Tetragonal Ta4Ru5 from first principles

This crystal was built from Ta4Co5 (I4/mmm) by replacing Co by Ru.

We optimised the atoms and lattice with plane-wave r2SCAN in VASP, keeping the symmetry. For comparison we relaxed it with PBEsol (Quantum ESPRESSO) and the machine-learned potential PET-OMat-S.

Computing times, on virtual CPUs of a shared Intel Xeon server
Method | k-points | One run
r2SCAN (VASP) | 8×8×8 | not given
PBEsol (Quantum ESPRESSO) | 8×8×8 | 3.2 min on 8 CPUs
MS-PBEl (VASP) | 8×8×8 | not given
PET-OMat-S | n/a | under 1 s on 1 CPU
One run is the wall time to compute the 9-atom cell from scratch, at fixed geometry with those k-points, plus any analysis of its bands, orbitals and charges, which differs between methods.

The density of states is a broadened average over interpolated bands, and can be 20% or more from the value at the Fermi level itself.

Tetragonal, I4/mmm (No. 139), with a = 8.400 Å, c = 3.972 Å
Ru 2a (0, 0, 0), 8h (0.336, 0.336, 0)
Ta 8i (0, 0.311, 0)

Property | Method and value
Formation energy (eV/atom) | r2SCAN gives −0.277, PBEsol gives −0.245, PET-OMat-S gives −0.243
Volume per atom (Å³) | r2SCAN gives 15.57, PBEsol gives 15.25, PET-OMat-S gives 15.87
Bulk modulus (GPa) | PET-OMat-S gives 234
Density of states at E_F (states/eV per atom) | r2SCAN gives 0.80, PBEsol gives 0.78

It has no band gap in r2SCAN, and the states at the Fermi level are mainly Ru d and Ta d.

At 0 K, PET-OMat-S finds no imaginary vibration in a supercell of 72 atoms.